Relaxed structures: Fe

Films of Fe with (001) faces were cut to different thicknesses. Each has the bulk's composition, and bare surfaces. The in-plane lattice was held at the bulk's, and all atoms relaxed.

The (001) surface of Fe (Im-3m), 5.7 Å film, spin-polarized, relaxed in PBE (VASP):
4
Lattice="2.8314 0 0 0 2.8314 0 0 0 17.2485" pbc="T T F"
Fe 1.416 1.416 6.486
Fe 0 0 7.873
Fe 1.416 1.416 9.376
Fe 0 0 10.763

The (001) surface of Fe (Im-3m), 8.5 Å film, spin-polarized, relaxed in PBE (VASP):
6
Lattice="2.8314 0 0 0 2.8314 0 0 0 20.0809" pbc="T T F"
Fe 1.416 1.416 6.456
Fe 0 0 7.855
Fe 1.416 1.416 9.313
Fe 0 0 10.768
Fe 1.416 1.416 12.226
Fe 0 0 13.625

The (001) surface of Fe (Im-3m), 11.3 Å film, spin-polarized, relaxed in PBE (VASP):
8
Lattice="2.8314 0 0 0 2.8314 0 0 0 22.9133" pbc="T T F"
Fe 1.416 1.416 6.465
Fe 0 0 7.858
Fe 1.416 1.416 9.316
Fe 0 0 10.75
Fe 1.416 1.416 12.163
Fe 0 0 13.597
Fe 1.416 1.416 15.056
Fe 0 0 16.448

The (001) surface of Fe (Im-3m), 14.2 Å film, spin-polarized, relaxed in PBE (VASP):
10
Lattice="2.8314 0 0 0 2.8314 0 0 0 25.7456" pbc="T T F"
Fe 1.416 1.416 6.478
Fe 0 0 7.867
Fe 1.416 1.416 9.325
Fe 0 0 10.752
Fe 1.416 1.416 12.162
Fe 0 0 13.584
Fe 1.416 1.416 14.993
Fe 0 0 16.421
Fe 1.416 1.416 17.879
Fe 0 0 19.267
